SrCaPt3O8 (R3m)

SrCaPt3O8 was built from Ca2Ir3O8 (R-3m; itself made from Ca2Pt3O8 by substitution) by replacing 50% of the Ca by Sr in an ordered pattern, then replacing Ir by Pt.

How was it computed?
We optimised the atoms and lattice with plane-wave PBEsol, keeping the symmetry. We then ran r2SCAN on the result. For comparison we relaxed it with the machine-learned potential MACE-MPA-0.

Computing times, on virtual CPUs of a shared Intel Xeon (Granite Rapids) server
Method | k-points | One run
PBEsol | 7×7×7 | 62 s on 1 CPU
r2SCAN | 7×7×7 | 2.3 min on 1 CPU
MACE-MPA-0 | n/a | under 1 s on 1 CPU
One run is the wall time to compute the 13-atom cell from scratch, at fixed geometry with those k-points, plus any analysis of its bands, orbitals and charges, which differs between methods.

Spin-orbit coupling is left out of the properties listed below, though the crystal holds Pt. In PBEsol, the conduction edge lies off the points of symmetry and was only roughly located, which at times puts the electron mass 10% or more off.

Where are the atoms?
The crystal is trigonal, R3m (No. 160, hexagonal axes), with a = 6.279 Å, c = 15.529 Å. Its sites are O 3a (0, 0, 0.3927), 3a (0, 0, 0.6060), 9b (0.3789, 0.1894, 0.0692), 9b (0.3034, 0.1517, 0.2651); Sr 3a (0, 0, 0.1435); Ca 3a (0, 0, 0.8559); Pt 9b (0.1672, 0.3344, 0.3329). Sr has 6 O at 2.36 to 2.51 Å; Ca has 6 O at 2.30 to 2.43 Å; Pt has 6 O at 2.01 to 2.04 Å.

What is known of its stability?
At 0 K, MACE-MPA-0 finds no imaginary vibration at the zone centre.

What does the calculation predict?
Property | PBEsol | MACE-MPA-0 | r2SCAN
Band gap (eV) | 0.79 | n/a | 1.20
Formation energy (eV/atom) | −1.425 | −1.514 | n/a
Volume per atom (Å³) | 13.60 | 14.12 | n/a
Bulk modulus (GPa) | n/a | 112 | n/a
Harmonic-mean electron mass (m_e) | 1.608 | n/a | 1.585
Harmonic-mean hole mass (m_e) | 2.60 | n/a | 2.58

In PBEsol the gap is indirect; the valence edge is mainly Pt d and O p; the conduction edge is mainly Pt d and O p.